Monoclinic AgAsO2 from first principles

This crystal was derived from AgBiO2 (P4mm; itself made from PbO by substitution) by relaxing it anew from a structure of space group C2/m, then replacing Bi by As.

Structure relaxed by PBEsol in the program VASP. Also run on that structure: the hybrid HSE06@PBE (GPAW). Relaxed separately: the machine-learned potential SevenNet-0.

Computing times, on virtual CPUs of a shared server
Method | k-points | One run
PBEsol (VASP) | 9×9×5 | not given
HSE06@PBE (GPAW) | 5×5×3 | 11 min on 6 CPUs
SevenNet-0 | n/a | under 1 s on 1 CPU
One run is the wall time to compute the 8-atom cell from scratch, at fixed geometry with those k-points, plus any analysis of its bands, orbitals and charges, which differs between methods.

The HSE06@PBE k-mesh misses a band edge, which was reached by a step of 0.08 eV along the PBEsol bands. In PBEsol, the conduction edge lies off the points of symmetry and was only roughly located, which at times puts the electron mass 10% or more off.

The crystal is monoclinic (C2/m). Its primitive cell in POSCAR format:
AgAsO2
1.0
-0.7325 -1.5289 -6.1696
-0.7325 1.5289 -6.1696
6.3512 0 -0.1408
O Ag As
4 2 2
Direct
0.6655 0.6655 0.5065
0.3345 0.3345 0.4935
0.1538 0.1538 0.153
0.8462 0.8462 0.847
0 0 0
0.5 0.5 0.5
0.262 0.262 0.7279
0.738 0.738 0.2721

As has 5 O at 1.81 to 2.33 Å.

Property | Method and value
Band gap (eV) | PBEsol gives 1.81, HSE06@PBE gives 3.01
Formation energy (eV/atom) | PBEsol gives −0.726, SevenNet-0 gives −0.731
Volume per atom (Å³) | PBEsol gives 15.02, SevenNet-0 gives 17.38
Bulk modulus (GPa) | SevenNet-0 gives 21
Harmonic-mean electron mass (m_e) | PBEsol gives 0.589
Harmonic-mean hole mass (m_e) | PBEsol gives 3.08

In PBEsol the gap is indirect; the valence edge is mainly O p.

At 0 K, SevenNet-0 finds no imaginary vibration in a supercell of 64 atoms.